Relaxed structures: Cu2InGaO4

Films of Cu2InGaO4 with (11-20) faces were cut to different thicknesses. Each has the bulk's composition, and bare surfaces. The in-plane lattice was held at the bulk's, and all atoms relaxed.

The (11-20) surface of Cu2InGaO4 (P-3m1), 4.7 Å film, relaxed in PBEsol (VASP):
24
Lattice="11.5435 0 0 0 5.4344 0 0 0 16.1286" pbc="T T F"
O 10.405 1.041 6.416
In 0 2.717 6.449
O 1.139 4.393 6.416
O 6.733 1.163 6.564
O 4.811 4.272 6.564
Cu 8.588 1.228 6.664
Ga 5.772 2.717 6.742
Cu 2.956 4.206 6.664
In 0 0 8.064
Ga 5.772 0 8.064
O 4.713 1.675 8.064
O 1.109 1.777 8.064
Cu 2.907 1.801 8.064
Cu 8.636 3.633 8.064
O 10.434 3.658 8.064
O 6.831 3.759 8.064
Ga 5.772 2.717 9.386
Cu 8.588 1.228 9.465
Cu 2.956 4.206 9.465
O 6.733 1.163 9.564
O 4.811 4.272 9.564
O 10.405 1.041 9.712
In 0 2.717 9.68
O 1.139 4.393 9.712

The (11-20) surface of Cu2InGaO4 (P-3m1), 6.3 Å film, relaxed in PBEsol (VASP):
32
Lattice="11.5435 0 0 0 5.4344 0 0 0 17.6929" pbc="T T F"
O 10.432 1.037 6.313
O 1.112 4.397 6.313
O 6.797 1.335 6.411
O 4.746 4.1 6.411
In 0 2.717 6.477
Cu 8.639 1.273 6.586
Cu 2.905 4.162 6.586
Ga 5.772 0 7.244
Ga 5.772 2.717 7.152
In 0 0 7.891
O 4.727 1.39 7.966
O 6.817 4.044 7.966
Cu 2.92 1.591 8.134
O 1.11 1.8 8.082
O 10.433 3.634 8.082
Cu 8.624 3.844 8.134
O 10.433 0.917 9.611
Cu 8.624 1.126 9.559
Cu 2.92 4.308 9.559
O 1.11 4.518 9.611
O 6.817 1.327 9.726
O 4.727 4.107 9.726
In 0 2.717 9.802
Ga 5.772 2.717 10.449
Ga 5.772 0 10.541
Cu 2.905 1.445 11.107
Cu 8.639 3.99 11.107
In 0 0 11.216
O 4.746 1.382 11.282
O 6.797 4.052 11.282
O 1.112 1.68 11.38
O 10.432 3.754 11.38

The (11-20) surface of Cu2InGaO4 (P-3m1), 7.8 Å film, relaxed in PBEsol (VASP):
40
Lattice="11.5435 0 0 0 5.4344 0 0 0 19.2571" pbc="T T F"
O 10.383 1.048 6.322
O 1.16 4.387 6.322
In 0 2.717 6.378
O 6.72 1.146 6.646
O 4.823 4.288 6.646
Cu 8.577 1.223 6.669
Cu 2.967 4.211 6.669
Ga 5.772 2.717 6.891
In 0 0 7.894
O 1.111 1.804 7.981
O 10.432 3.631 7.981
Ga 5.772 0 8.059
O 4.738 1.746 8.195
Cu 2.914 1.828 8.191
Cu 8.629 3.606 8.191
O 6.805 3.689 8.195
O 6.751 0.926 9.629
Cu 8.606 0.934 9.629
O 10.449 0.878 9.629
In 0 2.717 9.629
Ga 5.772 2.717 9.629
Cu 2.938 4.501 9.629
O 4.792 4.508 9.629
O 1.095 4.557 9.629
O 4.738 1.746 11.062
Cu 2.914 1.828 11.066
Cu 8.629 3.606 11.066
O 6.805 3.689 11.062
Ga 5.772 0 11.198
O 1.111 1.804 11.276
O 10.432 3.631 11.276
In 0 0 11.363
Ga 5.772 2.717 12.366
O 6.72 1.146 12.611
Cu 8.577 1.223 12.588
Cu 2.967 4.211 12.588
O 4.823 4.288 12.611
O 10.383 1.048 12.935
In 0 2.717 12.879
O 1.16 4.387 12.935
